Relaxed structures: MoAs2

Films of MoAs2 were cut with (010), (100) or (110) faces. Each has the bulk's composition, and bare surfaces. The in-plane lattice was held at the bulk's, and all atoms relaxed.

The (010) surface of MoAs2 (Cmc21), 11.7 Å film, relaxed in r2SCAN:
12
Lattice="5.3227 0 0 0 3.2728 0 0 0 23.6869" pbc="T T F"
As 1.44 0 6.488
Mo 0.045 1.636 7.911
As 3.349 0 8.068
As 0.688 0 9.729
Mo 2.676 1.636 9.979
As 4.222 0 11.304
As 1.561 1.636 12.383
Mo 0.014 0 13.708
As 3.349 1.636 13.957
As 0.687 1.636 15.619
Mo 2.706 0 15.776
As 4.101 1.636 17.199

The (010) surface of MoAs2 (Cmc21), 11.7 Å film, relaxed in PBEsol:
12
Lattice="5.2783 0 0 0 3.2334 0 0 0 23.6869" pbc="T T F"
As 1.418 0 6.494
Mo 0.048 1.617 7.939
As 3.327 0 8.077
As 0.684 0 9.753
Mo 2.662 1.617 9.984
As 4.176 0 11.34
As 1.537 1.617 12.347
Mo 0.023 0 13.703
As 3.323 1.617 13.934
As 0.688 1.617 15.61
Mo 2.688 0 15.748
As 4.057 1.617 17.193

The (100) surface of MoAs2 (Cmc21), 9.7 Å film, relaxed in r2SCAN:
36
Lattice="5.3227 0 0 0 11.7642 0 0 0 21.083" pbc="T T F"
As 3.443 0.68 6.289
As 0.782 11.084 6.289
As 1.628 2.42 6.605
As 4.289 9.344 6.605
Mo 2.581 4.6 6.664
Mo 5.243 7.164 6.664
As 0.63 5.102 8.011
As 3.291 6.662 8.011
Mo 5.317 1.063 8.081
As 4.182 3.435 8.114
As 1.52 8.329 8.114
Mo 2.656 10.702 8.081
As 3.339 0.788 9.727
Mo 2.631 4.771 9.742
Mo 5.292 6.993 9.742
As 0.678 10.976 9.727
As 1.531 2.403 9.751
As 4.192 9.361 9.751
Mo 5.292 1.111 11.341
As 4.192 3.479 11.332
As 1.531 8.285 11.332
Mo 2.631 10.653 11.341
As 0.678 5.094 11.356
As 3.339 6.67 11.356
As 1.52 2.447 12.969
Mo 2.656 4.819 13.002
Mo 5.317 6.945 13.002
As 4.182 9.317 12.969
As 3.291 0.78 13.072
As 0.63 10.984 13.072
Mo 5.243 1.282 14.419
Mo 2.581 10.482 14.419
As 4.289 3.462 14.479
As 1.628 8.302 14.479
As 0.782 5.202 14.794
As 3.443 6.562 14.794

The (100) surface of MoAs2 (Cmc21), 9.7 Å film, relaxed in PBEsol:
36
Lattice="5.2783 0 0 0 11.7084 0 0 0 21.083" pbc="T T F"
As 3.432 0.664 6.319
As 0.792 11.044 6.319
As 1.618 2.427 6.65
Mo 2.565 4.616 6.696
Mo 5.204 7.093 6.696
As 4.257 9.282 6.65
Mo 0.006 1.055 8.111
As 4.128 3.385 8.135
As 0.615 5.064 8.055
As 3.254 6.644 8.055
As 1.489 8.323 8.135
Mo 2.645 10.654 8.111
As 3.308 0.794 9.735
As 0.669 10.914 9.735
As 1.505 2.423 9.758
Mo 2.615 4.755 9.753
Mo 5.254 6.953 9.753
As 4.144 9.285 9.758
Mo 5.254 1.099 11.33
As 4.144 3.431 11.325
As 0.669 5.06 11.348
As 3.308 6.648 11.348
As 1.505 8.277 11.325
Mo 2.615 10.609 11.33
As 1.489 2.469 12.948
As 4.128 9.24 12.948
As 3.254 0.79 13.028
Mo 2.645 4.799 12.972
Mo 0.006 6.909 12.972
As 0.615 10.918 13.028
Mo 5.204 1.239 14.387
As 4.257 3.427 14.433
As 1.618 8.281 14.433
Mo 2.565 10.47 14.387
As 0.792 5.19 14.764
As 3.432 6.518 14.764

The (110) surface of MoAs2 (Cmc21), 9.3 Å film, relaxed in r2SCAN:
18
Lattice="5.3227 0 0 0 6.1055 0 0 0 21.934" pbc="T T F"
As 0.671 5.984 6.475
As 4.259 4.174 6.946
Mo 5.321 1.992 7.648
Mo 2.635 5.865 8.113
As 1.541 3.627 8.737
As 3.337 2.03 9.099
As 0.675 0.54 9.622
As 4.196 5.076 10.064
Mo 5.309 2.802 10.708
Mo 2.648 0.659 11.226
As 1.535 4.491 11.87
As 3.336 2.921 12.312
As 0.676 1.431 12.835
As 4.202 5.94 13.197
Mo 5.296 3.702 13.821
Mo 2.659 1.469 14.286
As 1.598 5.392 14.988
As 3.332 3.583 15.46

The (110) surface of MoAs2 (Cmc21), 9.3 Å film, relaxed in PBEsol:
18
Lattice="5.2783 0 0 0 6.0733 0 0 0 21.934" pbc="T T F"
As 0.666 5.94 6.528
As 4.213 4.134 7.013
Mo 5.278 1.969 7.682
Mo 2.638 5.854 8.147
As 1.512 3.644 8.749
As 3.305 2.043 9.132
As 0.671 0.53 9.634
As 4.155 5.023 10.081
Mo 5.273 2.782 10.71
Mo 2.634 0.661 11.224
As 1.516 4.494 11.853
As 3.31 2.913 12.3
As 0.666 1.4 12.802
As 4.151 5.872 13.185
Mo 5.277 3.662 13.787
Mo 2.638 1.474 14.252
As 1.574 5.382 14.921
As 3.305 3.576 15.406
